Pt3NiSi4 (Cmc21)

The starting structure is that of PtSi (Pnma), with 1/4 of the Pt replaced by Ni in one ordered arrangement.

The geometry is from PBEsol (VASP, 450 eV cutoff) under symmetry constraints. Values from the machine-learned potential SevenNet-0 follow a separate relaxation.

Computing times, on virtual CPUs of a shared server
Method | k-points | One run
PBEsol (VASP) | 5×5×6 | 4.2 min on 2 CPUs
LAK (VASP) | 5×5×6 | 8.1 min on 8 CPUs
SevenNet-0 | n/a | under 1 s on 1 CPU
One run is the wall time to compute the 16-atom cell from scratch, at fixed geometry with those k-points, plus any analysis of its bands, orbitals and charges, which differs between methods.

The density of states is a broadened average over interpolated bands, and can be 20% or more from the value at the Fermi level itself. The properties listed below are for a state with no moment on Ni.

The crystal is orthorhombic (Cmc21). Its primitive cell in extended XYZ format, in Å:
16
Lattice="-3.2029 6.054 0 6.8491 -0.016 0 0 0 -5.4767" pbc="T T T"
Si -2.265 5.488 -3.627
Si 2.59 0.418 -1.767
Si 5.911 0.55 -0.889
Si 1.056 5.62 -4.506
Si 2.663 2.512 -3.781
Si 4.482 3.551 -1.767
Si 0.983 3.526 -1.043
Si -0.836 2.487 -4.506
Ni 4.037 1.682 -0.009
Ni -0.391 4.356 -2.748
Pt 4.571 1.36 -2.734
Pt 2.404 4.72 -2.741
Pt 3.058 4.325 -0.003
Pt 0.588 1.713 -2.741
Pt -0.925 4.678 -5.472
Pt 1.242 1.318 -0.003

At 0 K, SevenNet-0 finds no imaginary vibration in a supercell of 32 atoms.

Property | PBEsol | SevenNet-0
Formation energy (eV/atom) | −0.703 | −0.640
Volume per atom (Å³) | 14.18 | 14.66
Bulk modulus (GPa) | n/a | 166
Density of states within 0.4 eV of E_F (states/eV per atom) | 0.26 | n/a

It has no band gap in PBEsol, and the states at the Fermi level are mainly Pt d and Ni d.